Crystal record: BaIn2PbCl6 (R3)

This crystal was derived from CaIn2PbCl6 (R3) by replacing Ca by Sr, then replacing Sr by Ba.

PBEsol: plane-wave DFT (our DFT code), gave the structure
HSE06: hybrid DFT (our DFT code), relaxed for itself
DD-RSH-CAM: dielectric-dependent hybrid DFT (our DFT code), at the PBEsol geometry

Computing times, on virtual CPUs of a shared AMD EPYC server
Method | k-points | One run
PBEsol (our DFT code) | 4×4×4 | 30 s on 1 CPU
DD-RSH-CAM (our DFT code) | 2×2×2 | 57 s on 1 CPU
HSE06 (our DFT code) | 2×2×2 | 41 s on 1 CPU
One run is the wall time to compute the 10-atom cell from scratch, at fixed geometry with those k-points, plus any analysis of its bands, orbitals and charges, which differs between methods. One run of DD-RSH-CAM (our DFT code) leaves out the run for its permittivity. Semilocal runs correct the energies, forces and stresses of HSE06 (our DFT code) for a coarse k-mesh, and a single run's time leaves them out.

Spin-orbit coupling is left out of the properties listed below, though the crystal holds Pb. DD-RSH-CAM is a range-separated dielectric-dependent hybrid on PBE, with full exact exchange at short range and a share 1/ε∞ at long range. Its range is here the published mean, and isn't fitted. By the cell's electronic permittivity in r2SCAN, 1/ε∞ is 28.4%. The HSE06 k-mesh is coarse, which can put its gap about 0.05 eV off.

The crystal is trigonal (R3). Its primitive cell in fractional coordinates:
a, b, c = 7.801, 7.801, 7.801 Å; α, β, γ = 60.61°, 60.61°, 60.61°
Cl 0.3764 0.1512 0.6875
Cl 0.1512 0.6875 0.3764
Cl 0.6875 0.3764 0.1512
Cl 0.6374 0.8654 0.201
Cl 0.8654 0.201 0.6374
Cl 0.201 0.6374 0.8654
Ba 0.0098 0.0098 0.0098
In 0.7919 0.7919 0.7919
In 0.2889 0.2889 0.2889
Pb 0.5049 0.5049 0.5049

At 0 K, PBEsol finds no imaginary vibration at the zone centre.

Band gap (eV): PBEsol gives 2.98, HSE06 gives 4.16, DD-RSH-CAM gives 4.77
Formation energy (eV/atom): PBEsol gives −1.419, HSE06 gives −1.516
Volume per atom (Å³): PBEsol gives 34.03, HSE06 gives 36.60
Mean static permittivity: PBEsol gives 14.7
Bulk modulus (GPa): PBEsol gives 14, HSE06 gives 13
Harmonic-mean electron mass (m_e): PBEsol gives 1.214, HSE06 gives 1.278

In PBEsol the gap is indirect; the valence edge is mainly In s and Cl p; the conduction edge is mainly Pb p and In p. Local-orbital PBEsol in the program SIESTA has no result, as it relaxes the crystal to another structure. r2SCAN in our DFT code has no result, as it relaxes the crystal to another structure.